TiCrIr2B2 (P-62m)

The starting structure is Materials Project mp-1105310.

Method
VASP relaxed the atoms and the lattice in PBE, with PBE PAW potentials (B, Ti_pv, Cr_pv, Ir), a 520 eV cutoff, Gaussian smearing of 0.1 eV and 4×4×8 k-points along the computed cell's own vectors. The spins are collinear and spin–orbit coupling is left out, so no moment has an orbital part. An atom's moment is the part within a sphere round it, so the atoms' moments needn't add up to the cell's. In a test, such moments on V to Ni lay typically 0.2 to 0.4 μB from measured ordered moments. In a test, a search of spin orders like the one below ended with antiparallel spins for three in four known antiferromagnets, and with parallel ones for seven in eight ferromagnets.

Computing times, on virtual CPUs of a shared server
Method | k-points | Work | Runs | Total CPU time
PBE (VASP) | 4×4×8 | 1 cell of 18 atoms, relaxed | 4 | 1.7 h
A total includes any relaxation, mostly from another method's geometry, and further runs for band edges, spin states, other properties or references, whose cells and meshes can differ.

A machine-learned potential finds that the relaxed structure, once disturbed, distorts and gains about 7 meV per atom or more. The PBE formation energy is against the pure elements, each relaxed by the same method, and has no fitted corrections. In a test on known compounds, such values lay typically 0.05 eV per atom from measured enthalpies, and over 0.18 in one case of ten. It doesn't show whether the crystal is stable against other compounds.

Results
Net spin moment of the 18-atom cell: PBE gives 2.91 μB
Formation energy: PBE gives −0.622 eV/atom
Volume: PBE gives 11.30 Å³ per atom

In PBE the state given has parallel spins, and no gap or one of under 0.1 eV. Its spins started with sizes of 3 μB on Cr. The crystal was first relaxed from a start with parallel spins, and one other pattern of signs was then tried at that geometry. The first state is the one given. The other had antiparallel spins that don't cancel, with a net moment of 0.68 μB for this cell, and lay 10 meV per atom of Cr above it. So small a difference leaves the true order open. The relaxation kept the symmetry of the atoms and their starting spins. Any distortions of under 0.02 Å were then averaged out.

Structure
The crystal is hexagonal (P-62m). Its 18-atom cell in JSON:
{"lattice_angstrom": [[8.5832, 0.0, 0.0], [-4.2916, 7.4332, 0.0], [0.0, 0.0, 3.1867]], "species": ["B", "B", "B", "B", "B", "B", "Ti", "Ti", "Ti", "Cr", "Cr", "Cr", "Ir", "Ir", "Ir", "Ir", "Ir", "Ir"], "fractional": [[0.0, 0.0, 0.5], [0.0, 0.2023, 0.5], [0.2023, 0.0, 0.5], [0.7977, 0.7977, 0.5], [0.6667, 0.3333, 0.0], [0.3333, 0.6667, 0.0], [0.0, 0.41, 0.0], [0.41, 0.0, 0.0], [0.59, 0.59, 0.0], [0.8303, 0.0, 0.0], [0.1697, 0.1697, 0.0], [0.0, 0.8303, 0.0], [0.7229, 0.1844, 0.5], [0.4615, 0.2771, 0.5], [0.8156, 0.5385, 0.5], [0.2771, 0.4615, 0.5], [0.5385, 0.8156, 0.5], [0.1844, 0.7229, 0.5]]}

Spin moments in μB, in the same order of atoms:
PBE: −0.04 −0.03 −0.03 −0.03 0.00 0.00 0.04 0.04 0.04 0.88 0.88 0.88 0.03 0.03 0.03 0.03 0.03 0.03

Experiment
The measured lattice constant a is 8.55 Å (quoted by Scheifers et al., 2020), while PBE gives 8.583 Å.